Relaxed structures from a DFT study of Sc on La's site in La2O3 (P-3m1)

They can include metastable forms and reference structures, such as a clean host or a free molecule. Learned potentials proposed many of the starting structures, and made any amorphous part.

A periodic cell (La23O36Sc), relaxed in DD-RSH-CAM:
60
Lattice="7.8705 0 -6.1266 -3.9353 6.8161 -6.1266 3.9353 6.8161 6.1266" pbc="T T T"
O 5.92 5.737 -8.354
O 1.935 5.744 -8.309
O 3.937 9.088 -8.242
La 3.95 4.541 -7.642
La 5.9 7.931 -7.593
La 1.954 7.965 -7.593
O 5.74 3.547 -6.253
O 1.98 3.424 -6.147
O 7.846 6.729 -6.081
O 3.951 6.822 -6.136
O -0.06 6.881 -6.08
O 1.967 10.207 -6.138
O 5.89 10.233 -6.135
La 3.981 2.286 -4.624
La 5.924 5.624 -4.604
La -2.001 5.71 -4.623
La 1.955 5.675 -4.588
La -0.056 9.099 -4.604
La 3.936 9.087 -4.601
La 7.883 9.077 -4.588
La 5.942 12.54 -4.604
Sc 7.872 2.272 -4.113
O 6.128 1.272 -4.005
O 7.879 4.282 -4.004
O -0.024 4.543 -3.973
O 5.9 7.932 -3.97
O 1.954 7.964 -3.971
O -2.195 8.076 -4.005
O 3.954 11.365 -3.971
O 3.93 4.548 -3.942
O 7.871 11.351 -3.943
O 3.978 2.231 -2.228
O 0.001 2.271 -2.167
O 1.944 5.697 -2.191
O 5.976 5.677 -2.181
O 9.783 5.664 -2.227
O -0.037 9.027 -2.181
O 3.937 9.088 -2.178
O 7.87 9.059 -2.191
O 1.995 12.51 -2.192
La 1.968 1.163 -1.504
La -0.02 4.53 -1.503
La 3.928 4.534 -1.516
La 7.891 4.55 -1.466
La 9.862 7.94 -1.504
La 1.967 7.951 -1.539
La 5.906 7.951 -1.538
La -0.003 11.371 -1.515
La 3.936 11.363 -1.539
O 2.17 3.481 -0.125
O -0.037 13.42 -0.126
O 3.945 6.8 -0.021
O 7.958 6.836 0.045
O 1.95 10.224 -0.02
La 1.959 5.634 1.503
La 5.908 5.695 1.538
La 3.937 9.087 1.516
O 3.945 4.547 2.184
O 1.981 7.929 2.153
O 5.917 7.974 2.153

A periodic cell (La23O36Sc, charge -1, net moment 1 μB), relaxed in DD-RSH-CAM:
60
Lattice="7.8705 0 -6.1266 -3.9353 6.8161 -6.1266 3.9353 6.8161 6.1266" pbc="T T T"
O 1.934 5.748 -8.338
O 5.917 5.744 -8.338
O 3.933 9.102 -8.248
La 3.949 4.578 -7.629
La 5.905 7.947 -7.579
La 1.954 7.968 -7.605
O 5.735 3.57 -6.238
O 3.909 6.851 -6.163
O 1.973 3.477 -6.121
O 7.835 6.764 -6.11
O -0.048 6.875 -6.092
O 1.912 10.169 -6.102
O 5.904 10.229 -6.125
La 3.993 2.307 -4.635
La 5.973 5.642 -4.558
La -2.002 5.704 -4.611
La 1.954 5.673 -4.576
La -0.052 9.103 -4.6
La 3.904 9.107 -4.619
La 5.961 12.518 -4.628
La 7.865 9.016 -4.55
Sc 7.886 2.238 -4.119
O 6.126 1.261 -4.02
O 7.893 4.228 -4.037
O 5.824 7.956 -3.982
O -2.177 8.06 -3.974
O 3.946 11.379 -3.994
O -0.023 4.551 -3.949
O 3.923 4.55 -3.941
O 1.95 7.956 -3.948
O 7.88 11.342 -3.945
O 3.973 2.221 -2.245
O -0.005 2.261 -2.165
O 9.901 5.624 -2.189
O 1.931 5.688 -2.166
O -0.024 9.032 -2.174
O 3.945 9.098 -2.182
O 7.854 9.137 -2.164
O 2.003 12.512 -2.213
O 5.87 5.614 -2.13
La 5.938 7.91 -1.576
La 9.809 7.918 -1.554
La 3.944 11.363 -1.553
La 1.959 1.16 -1.507
La -0.037 4.514 -1.483
La 3.891 4.508 -1.5
La 7.905 4.621 -1.534
La 1.985 7.948 -1.524
La 0.042 11.349 -1.5
O 2.141 3.412 -0.131
O 0.025 13.408 -0.078
O 3.934 6.821 -0.019
O 7.959 6.826 -0.006
O 2.001 10.236 -0.043
La 1.914 5.673 1.55
La 5.888 5.694 1.519
La 3.963 9.107 1.499
O 2.038 7.973 2.144
O 5.93 7.973 2.131
O 3.943 4.544 2.171

A periodic cell (La23O36Sc, charge -2), relaxed in DD-RSH-CAM:
60
Lattice="7.8705 0 -6.1266 -3.9353 6.8161 -6.1266 3.9353 6.8161 6.1266" pbc="T T T"
O 5.946 5.736 -8.4
O 2.119 5.68 -8.205
O 3.914 9.071 -8.237
La 1.817 7.937 -7.701
La 4.031 4.51 -7.615
La 5.894 7.928 -7.618
O 5.891 3.586 -6.291
O -0.063 6.885 -6.167
O 5.897 10.095 -6.206
O 7.795 13.364 -6.233
O 7.848 6.741 -6.081
O 4.112 6.767 -6.056
La 3.945 2.182 -4.551
La 1.97 5.636 -4.626
La 5.918 5.633 -4.589
La -2.048 5.711 -4.646
La 3.947 9.021 -4.634
La 7.889 9.076 -4.557
La -0.042 9.152 -4.65
La 5.885 12.614 -4.523
O 6.185 1.351 -4.073
Sc 7.899 2.326 -4.095
O -0.04 4.553 -4.03
O 3.939 4.556 -3.959
O 1.947 7.94 -4.039
O -2.197 8.092 -4.047
O 4.018 11.242 -4.022
O 7.879 4.319 -3.932
O 5.918 7.936 -3.911
O 7.879 11.336 -3.924
O 1.93 5.714 -2.251
O -0.042 9.008 -2.253
O 0.026 2.266 -2.173
O 3.909 2.423 -2.156
O 9.763 5.652 -2.184
O 3.915 9.098 -2.2
O 5.963 5.707 -2.147
O 7.904 9.043 -2.13
O 1.9 12.393 -2.138
La 2.058 1.066 -1.61
La 1.964 7.965 -1.578
La 3.987 11.47 -1.614
La -0.001 4.511 -1.515
La 3.915 4.626 -1.497
La 9.916 7.923 -1.463
La 5.892 7.997 -1.51
La -0.059 11.325 -1.495
La 7.856 4.541 -1.433
O 3.843 6.881 -0.091
O 5.885 3.441 0.013
O 2.138 3.643 -0.032
O 1.838 10.137 0.046
O 5.896 10.212 -0.02
O 7.932 6.806 0.051
La 1.963 5.639 1.53
La 3.879 9.1 1.486
La 6.029 5.705 1.606
O 5.8 7.995 2.102
O 3.937 4.563 2.188
O 1.972 7.927 2.216

A periodic cell (La23O36Sc, charge +1, net moment 1 μB), relaxed in DD-RSH-CAM:
60
Lattice="7.8705 0 -6.1266 -3.9353 6.8161 -6.1266 3.9353 6.8161 6.1266" pbc="T T T"
O 5.94 5.718 -8.354
O 1.892 5.738 -8.318
O 3.947 9.105 -8.226
La 3.932 4.56 -7.648
La 5.88 7.89 -7.58
La 1.986 7.951 -7.575
O 5.708 3.541 -6.283
O 1.982 3.435 -6.152
O 3.936 6.824 -6.182
O 7.844 6.733 -6.09
O -0.043 6.883 -6.089
O 1.959 10.194 -6.125
O 5.897 10.269 -6.116
La 4.02 2.291 -4.66
La 5.941 5.628 -4.6
La -1.937 5.666 -4.583
La 1.975 5.652 -4.582
La -0.058 9.064 -4.634
La 3.902 9.085 -4.583
La 7.857 9.098 -4.608
La 5.85 12.488 -4.561
O 6.219 1.231 -4.113
Sc 7.904 2.299 -4.072
O 7.913 4.31 -3.996
O -0.005 4.518 -3.963
O 3.954 4.548 -3.954
O 1.95 7.941 -3.96
O 5.878 7.937 -3.986
O -2.22 8.04 -4.025
O 7.861 11.396 -3.973
O 3.892 11.367 -3.93
O 4.048 2.225 -2.276
O 0.006 2.253 -2.168
O 1.958 5.674 -2.183
O 5.987 5.689 -2.184
O 9.844 5.695 -2.18
O -0.058 9.011 -2.184
O 3.913 9.082 -2.158
O 7.84 9.083 -2.218
O 1.906 12.533 -2.126
La 2.051 1.225 -1.552
La 9.799 8.009 -1.551
La -0.019 11.243 -1.554
La -0.002 4.513 -1.487
La 3.956 4.524 -1.524
La 7.905 4.584 -1.455
La 1.955 7.915 -1.539
La 5.889 7.959 -1.546
La 3.892 11.363 -1.507
O 2.215 3.435 -0.16
O 0.017 13.544 -0.098
O 3.946 6.777 0.027
O 7.948 6.824 0.035
O 1.918 10.233 -0.029
La 1.978 5.655 1.517
La 3.952 9.067 1.516
La 5.861 5.705 1.556
O 5.945 7.984 2.148
O 3.927 4.504 2.2
O 1.961 7.948 2.152
